Relaxed structures: NaBaCeSbO6

A uniaxial stress strained NaBaCeSbO6 along [111]. Positive strain is tensile. The atoms and the rest of the lattice relaxed, so that the only stress is the imposed one.

NaBaCeSbO6 (F-43m), unstable to distortion according to a learned potential, relaxed in PBEsol (VASP):
{"group": "F-43m", "cell": {"a": 8.39}, "sites": [["Ba", "4d", 0.25, 0.25, 0.75], ["Ce", "4a", 0, 0, 0], ["Na", "4c", 0.25, 0.25, 0.25], ["O", "24f", 0, 0, 0.2623], ["Sb", "4b", 0, 0, 0.5]]}

NaBaCeSbO6 (F-43m), -0.5% uniaxial strain along [111], relaxed in PBEsol (VASP) (doubtful: the cells may differ in a second way, such as a distortion that only some of them made, so their differences needn't come from the stated change):
{"group": "R3m", "cell": {"a": 5.946, "c": 14.46}, "sites": [["Ba", "3a", 0, 0, 0.2503], ["Ce", "3a", 0, 0, 0.0003], ["Na", "3a", 0, 0, 0.7393], ["O", "9b", 0.0193, 0.5096, 0.2482], ["O", "9b", 0.1749, 0.3497, 0.0883], ["Sb", "3a", 0, 0, 0.5006]]}

NaBaCeSbO6 (F-43m), -1% uniaxial strain along [111], relaxed in PBEsol (VASP) (doubtful: the cells may differ in a second way, such as a distortion that only some of them made, so their differences needn't come from the stated change):
{"group": "R3m", "cell": {"a": 5.956, "c": 14.387}, "sites": [["Ba", "3a", 0, 0, 0.2507], ["Ce", "3a", 0, 0, 0.0003], ["Na", "3a", 0, 0, 0.7384], ["O", "9b", 0.0196, 0.5098, 0.2485], ["O", "9b", 0.1751, 0.3501, 0.0881], ["Sb", "3a", 0, 0, 0.5007]]}

NaBaCeSbO6 (F-43m), -1.5% uniaxial strain along [111], relaxed in PBEsol (VASP) (doubtful: the cells may differ in a second way, such as a distortion that only some of them made, so their differences needn't come from the stated change):
{"group": "R3m", "cell": {"a": 5.966, "c": 14.314}, "sites": [["Ba", "3a", 0, 0, 0.749], ["Ce", "3a", 0, 0, 0.9998], ["Na", "3a", 0, 0, 0.2621], ["O", "9b", 0.0171, 0.5086, 0.2453], ["O", "9b", 0.1766, 0.3533, 0.0846], ["Sb", "3a", 0, 0, 0.4992]]}

NaBaCeSbO6 (F-43m), -1.5% uniaxial strain along [111], other dimensions held, relaxed in PBEsol (VASP) (doubtful: the cells may differ in a second way, such as a distortion that only some of them made, so their differences needn't come from the stated change):
{"group": "R3m", "cell": {"a": 5.933, "c": 14.314}, "sites": [["Ba", "3a", 0, 0, 0.2507], ["Ce", "3a", 0, 0, 0.0002], ["Na", "3a", 0, 0, 0.74], ["O", "9b", 0.0192, 0.5096, 0.2482], ["O", "9b", 0.175, 0.3501, 0.0879], ["Sb", "3a", 0, 0, 0.5006]]}
